Relaxed structures: AlPS2Se2

In AlPS2Se2, every Al atom was replaced by Ga or In. Each began in the structure of AlPS2Se2, and the atoms and the lattice relaxed within its symmetry.

AlPS2Se2 (P1), relaxed in r2SCAN (VASP):
6
Lattice="5.7599 -0.0051 -0.0223 -0.0322 5.771 -0.0073 -2.7596 -2.7626 4.4837" pbc="T T T"
Al -0.03 5.763 -0.007
Se 1.329 1.68 1.087
S 4.495 4.224 1.112
P -0.044 2.99 2.229
S -1.258 1.759 3.33
Se 1.337 -1.435 3.372

GaPS2Se2 (P1), relaxed in PBEsol (VASP):
6
Lattice="5.6122 -0.0058 -0.0103 -0.0323 5.6153 -0.0173 -2.6793 -2.6954 4.5289" pbc="T T T"
Ga 0.011 0.001 0
Se 1.398 1.659 1.092
S 4.307 4.102 1.152
P -0.043 2.896 2.247
S -1.221 1.608 3.326
Se 1.28 -1.326 3.423

GaPS2Se2 (P1), held on the lattice of AlPS2Se2, relaxed in r2SCAN (VASP):
6
Lattice="5.7603 -0.0054 -0.022 -0.0325 5.7714 -0.0078 -2.7595 -2.7629 4.4831" pbc="T T T"
Se 1.349 1.684 1.108
S 4.481 4.213 1.127
P -0.046 2.987 2.228
S -1.253 1.74 3.31
Se 1.328 -1.421 3.355
Ga -2.757 -2.757 4.482

GaPS2Se2 (P1), held on the lattice of AlPS2Se2, relaxed in PBEsol (VASP):
6
Lattice="5.6647 -0.005 -0.0213 -0.0317 5.6757 -0.0139 -2.7134 -2.7221 4.4496" pbc="T T T"
Ga 0.01 0.002 0.001
Se 1.394 1.673 1.076
S 4.355 4.143 1.11
P -0.048 2.929 2.207
S -1.235 1.644 3.277
Se 1.288 -1.348 3.357
